Relaxed structures: IrRhCuSi

One point defect at a time was put into IrRhCuSi: Si vacancy; Cu vacancy; Cu-on-Rh antisite. The perfect cell has 32 atoms. Its lattice was held, and the atoms relaxed.

IrRhCuSi (F-43m), relaxed in r2SCAN+SOC:
{"group": "F-43m", "cell": {"a": 5.861}, "sites": [["Cu", "4d", 0.25, 0.25, 0.75], ["Ir", "4b", 0, 0, 0.5], ["Rh", "4a", 0, 0, 0], ["Si", "4c", 0.25, 0.25, 0.25]]}

A neutral Si vacancy in IrRhCuSi (F-43m), 32-atom cell, relaxed in r2SCAN:
{"group": "F-43m", "cell": {"a": 11.719}, "sites": [["Cu", "4c", 0.25, 0.25, 0.25], ["Cu", "4d", 0.25, 0.25, 0.75], ["Cu", "24f", 0, 0, 0.2436], ["Ir", "16e", 0.1239, 0.1239, 0.3761], ["Ir", "16e", 0.1282, 0.1282, 0.8718], ["Rh", "16e", 0.1235, 0.1235, 0.6236], ["Rh", "16e", 0.1265, 0.1265, 0.1265], ["Si", "4b", 0, 0, 0.5], ["Si", "24g", 0.0006, 0.25, 0.25]]}

A neutral Si vacancy in IrRhCuSi (F-43m), 32-atom cell, relaxed in PBEsol:
{"group": "F-43m", "cell": {"a": 11.691}, "sites": [["Cu", "4c", 0.25, 0.25, 0.25], ["Cu", "4d", 0.25, 0.25, 0.75], ["Cu", "24f", 0, 0, 0.2442], ["Ir", "16e", 0.124, 0.124, 0.376], ["Ir", "16e", 0.1278, 0.1278, 0.8722], ["Rh", "16e", 0.1237, 0.1237, 0.6237], ["Rh", "16e", 0.1262, 0.1262, 0.1262], ["Si", "4b", 0, 0, 0.5], ["Si", "24g", 0.0005, 0.25, 0.25]]}

A neutral Si vacancy in IrRhCuSi (F-43m), 32-atom cell, relaxed in r2SCAN+SOC:
{"group": "F-43m", "cell": {"a": 11.721}, "sites": [["Cu", "4c", 0.25, 0.25, 0.25], ["Cu", "4d", 0.25, 0.25, 0.75], ["Cu", "24f", 0, 0, 0.2437], ["Ir", "16e", 0.124, 0.124, 0.376], ["Ir", "16e", 0.128, 0.128, 0.872], ["Rh", "16e", 0.1236, 0.1236, 0.6236], ["Rh", "16e", 0.1265, 0.1265, 0.1265], ["Si", "4b", 0, 0, 0.5], ["Si", "24g", 0.0007, 0.25, 0.25]]}

A neutral Cu vacancy in IrRhCuSi (F-43m), 32-atom cell, relaxed in r2SCAN:
{"group": "F-43m", "cell": {"a": 11.719}, "sites": [["Cu", "4c", 0.25, 0.25, 0.25], ["Cu", "24f", 0, 0, 0.2504], ["Ir", "16e", 0.1243, 0.1243, 0.3757], ["Ir", "16e", 0.1258, 0.1258, 0.8742], ["Rh", "16e", 0.1252, 0.1252, 0.1252], ["Rh", "16e", 0.128, 0.128, 0.628], ["Si", "4a", 0, 0, 0], ["Si", "4b", 0, 0, 0.5], ["Si", "24g", 0.0031, 0.25, 0.75]]}

A neutral Cu vacancy in IrRhCuSi (F-43m), 32-atom cell, relaxed in PBEsol:
{"group": "F-43m", "cell": {"a": 11.691}, "sites": [["Cu", "4c", 0.25, 0.25, 0.25], ["Cu", "24f", 0, 0, 0.2504], ["Ir", "16e", 0.1243, 0.1243, 0.3757], ["Ir", "16e", 0.1257, 0.1257, 0.8743], ["Rh", "16e", 0.1253, 0.1253, 0.1253], ["Rh", "16e", 0.1281, 0.1281, 0.6281], ["Si", "4a", 0, 0, 0], ["Si", "4b", 0, 0, 0.5], ["Si", "24g", 0.003, 0.25, 0.75]]}

A neutral Cu vacancy in IrRhCuSi (F-43m), 32-atom cell, relaxed in r2SCAN+SOC:
{"group": "F-43m", "cell": {"a": 11.721}, "sites": [["Cu", "4c", 0.25, 0.25, 0.25], ["Cu", "24f", 0, 0, 0.2504], ["Ir", "16e", 0.1243, 0.1243, 0.3757], ["Ir", "16e", 0.1258, 0.1258, 0.8742], ["Rh", "16e", 0.1252, 0.1252, 0.1252], ["Rh", "16e", 0.128, 0.128, 0.628], ["Si", "4a", 0, 0, 0], ["Si", "4b", 0, 0, 0.5], ["Si", "24g", 0.0031, 0.25, 0.75]]}

A neutral Cu-on-Rh antisite in IrRhCuSi (F-43m), 32-atom cell, relaxed in r2SCAN:
{"group": "F-43m", "cell": {"a": 11.719}, "sites": [["Cu", "4a", 0, 0, 0], ["Cu", "16e", 0.1221, 0.1221, 0.1221], ["Cu", "16e", 0.1245, 0.1245, 0.6245], ["Ir", "4c", 0.25, 0.25, 0.25], ["Ir", "4d", 0.25, 0.25, 0.75], ["Ir", "24f", 0, 0, 0.2477], ["Rh", "4b", 0, 0, 0.5], ["Rh", "24g", 0.0013, 0.25, 0.25], ["Si", "16e", 0.125, 0.125, 0.375], ["Si", "16e", 0.127, 0.127, 0.873]]}

A neutral Cu-on-Rh antisite in IrRhCuSi (F-43m), 32-atom cell, relaxed in PBEsol:
{"group": "F-43m", "cell": {"a": 11.691}, "sites": [["Cu", "4a", 0, 0, 0], ["Cu", "16e", 0.1221, 0.1221, 0.1221], ["Cu", "16e", 0.1246, 0.1246, 0.6246], ["Ir", "4c", 0.25, 0.25, 0.25], ["Ir", "4d", 0.25, 0.25, 0.75], ["Ir", "24f", 0, 0, 0.2479], ["Rh", "4b", 0, 0, 0.5], ["Rh", "24g", 0.0013, 0.25, 0.25], ["Si", "16e", 0.125, 0.125, 0.375], ["Si", "16e", 0.1269, 0.1269, 0.8731]]}

A neutral Cu-on-Rh antisite in IrRhCuSi (F-43m), 32-atom cell, relaxed in r2SCAN+SOC:
{"group": "F-43m", "cell": {"a": 11.721}, "sites": [["Cu", "4a", 0, 0, 0], ["Cu", "16e", 0.122, 0.122, 0.122], ["Cu", "16e", 0.1245, 0.1245, 0.6245], ["Ir", "4c", 0.25, 0.25, 0.25], ["Ir", "4d", 0.25, 0.25, 0.75], ["Ir", "24f", 0, 0, 0.2479], ["Rh", "4b", 0, 0, 0.5], ["Rh", "24g", 0.0014, 0.25, 0.25], ["Si", "16e", 0.125, 0.125, 0.375], ["Si", "16e", 0.1271, 0.1271, 0.8729]]}
